Relaxed structures: HgS

A uniaxial stress strained HgS along [001]. Positive strain is tensile. The atoms and the rest of the lattice relaxed, so that the only stress is the imposed one.

HgS (F-43m), relaxed in BLYP (VASP):
{"group": "F-43m", "cell": {"a": 6.151}, "sites": [["Hg", "4a", 0, 0, 0], ["S", "4d", 0.25, 0.25, 0.75]]}

HgS (F-43m), relaxed in HSEsol (VASP):
{"group": "F-43m", "cell": {"a": 5.858}, "sites": [["Hg", "4a", 0, 0, 0], ["S", "4c", 0.25, 0.25, 0.25]]}

HgS (F-43m), relaxed in PBEsol+D3 (SIESTA):
{"group": "F-43m", "cell": {"a": 5.768}, "sites": [["Hg", "4a", 0, 0, 0], ["S", "4c", 0.25, 0.25, 0.25]]}

HgS (F-43m), -1% uniaxial strain along [001], relaxed in r2SCAN (our DFT code):
{"group": "I-4m2", "cell": {"a": 4.211, "c": 5.869}, "sites": [["Hg", "2a", 0, 0, 0], ["S", "2d", 0, 0.5, 0.75]]}

HgS (F-43m), -1% uniaxial strain along [001], relaxed in PBEsol (GPAW):
{"group": "I-4m2", "cell": {"a": 4.186, "c": 5.835}, "sites": [["Hg", "2a", 0, 0, 0], ["S", "2d", 0, 0.5, 0.75]]}

HgS (F-43m), -1% uniaxial strain along [001], relaxed in optPBE-vdW (VASP):
{"group": "I-4m2", "cell": {"a": 4.285, "c": 5.973}, "sites": [["Hg", "2a", 0, 0, 0], ["S", "2d", 0, 0.5, 0.75]]}

HgS (F-43m), -1% uniaxial strain along [001], relaxed in BLYP (VASP):
{"group": "I-4m2", "cell": {"a": 4.368, "c": 6.09}, "sites": [["Hg", "2a", 0, 0, 0], ["S", "2d", 0, 0.5, 0.75]]}

HgS (F-43m), -1% uniaxial strain along [001], relaxed in SCAN (GPAW):
{"group": "I-4m2", "cell": {"a": 4.198, "c": 5.852}, "sites": [["Hg", "2a", 0, 0, 0], ["S", "2d", 0, 0.5, 0.75]]}

HgS (F-43m), -1% uniaxial strain along [001], relaxed in HSE06 (VASP):
{"group": "I-4m2", "cell": {"a": 4.208, "c": 5.869}, "sites": [["Hg", "2a", 0, 0, 0], ["S", "2d", 0, 0.5, 0.75]]}

HgS (F-43m), -1% uniaxial strain along [001], relaxed in HSEsol (VASP):
{"group": "I-4m2", "cell": {"a": 4.158, "c": 5.8}, "sites": [["Hg", "2a", 0, 0, 0], ["S", "2d", 0, 0.5, 0.75]]}

HgS (F-43m), -1% uniaxial strain along [001], relaxed in PBEsol+D3 (SIESTA):
{"group": "I-4m2", "cell": {"a": 4.099, "c": 5.71}, "sites": [["Hg", "2a", 0, 0, 0], ["S", "2c", 0, 0.5, 0.25]]}

HgS (F-43m), -0.5% uniaxial strain along [001], relaxed in r2SCAN (our DFT code):
{"group": "I-4m2", "cell": {"a": 4.201, "c": 5.899}, "sites": [["Hg", "2a", 0, 0, 0], ["S", "2d", 0, 0.5, 0.75]]}

HgS (F-43m), -0.5% uniaxial strain along [001], relaxed in PBEsol (GPAW):
{"group": "I-4m2", "cell": {"a": 4.177, "c": 5.864}, "sites": [["Hg", "2a", 0, 0, 0], ["S", "2d", 0, 0.5, 0.75]]}

HgS (F-43m), -0.5% uniaxial strain along [001], relaxed in optPBE-vdW (VASP):
{"group": "I-4m2", "cell": {"a": 4.276, "c": 6.003}, "sites": [["Hg", "2a", 0, 0, 0], ["S", "2d", 0, 0.5, 0.75]]}

HgS (F-43m), -0.5% uniaxial strain along [001], relaxed in BLYP (VASP):
{"group": "I-4m2", "cell": {"a": 4.359, "c": 6.12}, "sites": [["Hg", "2a", 0, 0, 0], ["S", "2d", 0, 0.5, 0.75]]}

HgS (F-43m), -0.5% uniaxial strain along [001], relaxed in SCAN (GPAW):
{"group": "I-4m2", "cell": {"a": 4.189, "c": 5.882}, "sites": [["Hg", "2a", 0, 0, 0], ["S", "2d", 0, 0.5, 0.75]]}

HgS (F-43m), -0.5% uniaxial strain along [001], relaxed in HSE06 (VASP):
{"group": "I-4m2", "cell": {"a": 4.2, "c": 5.899}, "sites": [["Hg", "2a", 0, 0, 0], ["S", "2d", 0, 0.5, 0.75]]}

HgS (F-43m), -0.5% uniaxial strain along [001], relaxed in HSEsol (VASP):
{"group": "I-4m2", "cell": {"a": 4.15, "c": 5.829}, "sites": [["Hg", "2a", 0, 0, 0], ["S", "2c", 0, 0.5, 0.25]]}

HgS (F-43m), -0.5% uniaxial strain along [001], relaxed in PBEsol+D3 (SIESTA):
{"group": "I-4m2", "cell": {"a": 4.089, "c": 5.739}, "sites": [["Hg", "2a", 0, 0, 0], ["S", "2d", 0, 0.5, 0.75]]}

HgS (F-43m), +0.5% uniaxial strain along [001], relaxed in r2SCAN (our DFT code):
{"group": "I-4m2", "cell": {"a": 4.183, "c": 5.958}, "sites": [["Hg", "2a", 0, 0, 0], ["S", "2d", 0, 0.5, 0.75]]}

HgS (F-43m), +0.5% uniaxial strain along [001], relaxed in PBEsol (GPAW):
{"group": "I-4m2", "cell": {"a": 4.158, "c": 5.923}, "sites": [["Hg", "2a", 0, 0, 0], ["S", "2d", 0, 0.5, 0.75]]}

HgS (F-43m), +0.5% uniaxial strain along [001], relaxed in optPBE-vdW (VASP):
{"group": "I-4m2", "cell": {"a": 4.257, "c": 6.063}, "sites": [["Hg", "2a", 0, 0, 0], ["S", "2d", 0, 0.5, 0.75]]}

HgS (F-43m), +0.5% uniaxial strain along [001], relaxed in BLYP (VASP):
{"group": "I-4m2", "cell": {"a": 4.34, "c": 6.182}, "sites": [["Hg", "2a", 0, 0, 0], ["S", "2d", 0, 0.5, 0.75]]}

HgS (F-43m), +0.5% uniaxial strain along [001], relaxed in SCAN (GPAW):
{"group": "I-4m2", "cell": {"a": 4.171, "c": 5.941}, "sites": [["Hg", "2a", 0, 0, 0], ["S", "2d", 0, 0.5, 0.75]]}

HgS (F-43m), +0.5% uniaxial strain along [001], relaxed in HSE06 (VASP):
{"group": "I-4m2", "cell": {"a": 4.184, "c": 5.958}, "sites": [["Hg", "2a", 0, 0, 0], ["S", "2d", 0, 0.5, 0.75]]}

HgS (F-43m), +0.5% uniaxial strain along [001], relaxed in HSEsol (VASP):
{"group": "I-4m2", "cell": {"a": 4.135, "c": 5.888}, "sites": [["Hg", "2a", 0, 0, 0], ["S", "2d", 0, 0.5, 0.75]]}

HgS (F-43m), +0.5% uniaxial strain along [001], relaxed in PBEsol+D3 (SIESTA):
{"group": "I-4m2", "cell": {"a": 4.068, "c": 5.796}, "sites": [["Hg", "2a", 0, 0, 0], ["S", "2d", 0, 0.5, 0.75]]}

HgS (F-43m), +1% uniaxial strain along [001], relaxed in r2SCAN (our DFT code):
{"group": "I-4m2", "cell": {"a": 4.174, "c": 5.988}, "sites": [["Hg", "2a", 0, 0, 0], ["S", "2d", 0, 0.5, 0.75]]}

HgS (F-43m), +1% uniaxial strain along [001], relaxed in PBEsol (GPAW):
{"group": "I-4m2", "cell": {"a": 4.149, "c": 5.953}, "sites": [["Hg", "2a", 0, 0, 0], ["S", "2d", 0, 0.5, 0.75]]}

HgS (F-43m), +1% uniaxial strain along [001], relaxed in optPBE-vdW (VASP):
{"group": "I-4m2", "cell": {"a": 4.247, "c": 6.093}, "sites": [["Hg", "2a", 0, 0, 0], ["S", "2d", 0, 0.5, 0.75]]}

HgS (F-43m), +1% uniaxial strain along [001], relaxed in BLYP (VASP):
{"group": "I-4m2", "cell": {"a": 4.332, "c": 6.213}, "sites": [["Hg", "2a", 0, 0, 0], ["S", "2d", 0, 0.5, 0.75]]}

HgS (F-43m), +1% uniaxial strain along [001], relaxed in SCAN (GPAW):
{"group": "I-4m2", "cell": {"a": 4.161, "c": 5.97}, "sites": [["Hg", "2a", 0, 0, 0], ["S", "2d", 0, 0.5, 0.75]]}

HgS (F-43m), +1% uniaxial strain along [001], relaxed in HSE06 (VASP):
{"group": "I-4m2", "cell": {"a": 4.176, "c": 5.988}, "sites": [["Hg", "2a", 0, 0, 0], ["S", "2d", 0, 0.5, 0.75]]}

HgS (F-43m), +1% uniaxial strain along [001], relaxed in HSEsol (VASP):
{"group": "I-4m2", "cell": {"a": 4.126, "c": 5.917}, "sites": [["Hg", "2a", 0, 0, 0], ["S", "2d", 0, 0.5, 0.75]]}

HgS (F-43m), +1% uniaxial strain along [001], relaxed in PBEsol+D3 (SIESTA):
{"group": "I-4m2", "cell": {"a": 4.059, "c": 5.825}, "sites": [["Hg", "2a", 0, 0, 0], ["S", "2d", 0, 0.5, 0.75]]}

HgS (F-43m), +1% uniaxial strain along [001], other dimensions held, relaxed in r2SCAN (our DFT code):
{"group": "I-4m2", "cell": {"a": 4.192, "c": 5.988}, "sites": [["Hg", "2a", 0, 0, 0], ["S", "2d", 0, 0.5, 0.75]]}

HgS (F-43m), +1% uniaxial strain along [001], other dimensions held, relaxed in PBEsol (GPAW):
{"group": "I-4m2", "cell": {"a": 4.168, "c": 5.953}, "sites": [["Hg", "2a", 0, 0, 0], ["S", "2d", 0, 0.5, 0.75]]}

HgS (F-43m), +1% uniaxial strain along [001], other dimensions held, relaxed in optPBE-vdW (VASP):
{"group": "I-4m2", "cell": {"a": 4.266, "c": 6.093}, "sites": [["Hg", "2a", 0, 0, 0], ["S", "2d", 0, 0.5, 0.75]]}

HgS (F-43m), +1% uniaxial strain along [001], other dimensions held, relaxed in BLYP (VASP):
{"group": "I-4m2", "cell": {"a": 4.35, "c": 6.213}, "sites": [["Hg", "2a", 0, 0, 0], ["S", "2d", 0, 0.5, 0.75]]}

HgS (F-43m), +1% uniaxial strain along [001], other dimensions held, relaxed in SCAN (GPAW):
{"group": "I-4m2", "cell": {"a": 4.18, "c": 5.97}, "sites": [["Hg", "2a", 0, 0, 0], ["S", "2d", 0, 0.5, 0.75]]}

HgS (F-43m), +1% uniaxial strain along [001], other dimensions held, relaxed in HSE06 (VASP):
{"group": "I-4m2", "cell": {"a": 4.192, "c": 5.988}, "sites": [["Hg", "2a", 0, 0, 0], ["S", "2d", 0, 0.5, 0.75]]}

HgS (F-43m), +1% uniaxial strain along [001], other dimensions held, relaxed in HSEsol (VASP):
{"group": "I-4m2", "cell": {"a": 4.143, "c": 5.917}, "sites": [["Hg", "2a", 0, 0, 0], ["S", "2d", 0, 0.5, 0.75]]}

HgS (F-43m), +1% uniaxial strain along [001], other dimensions held, relaxed in PBEsol+D3 (SIESTA):
{"group": "I-4m2", "cell": {"a": 4.078, "c": 5.825}, "sites": [["Hg", "2a", 0, 0, 0], ["S", "2d", 0, 0.5, 0.75]]}
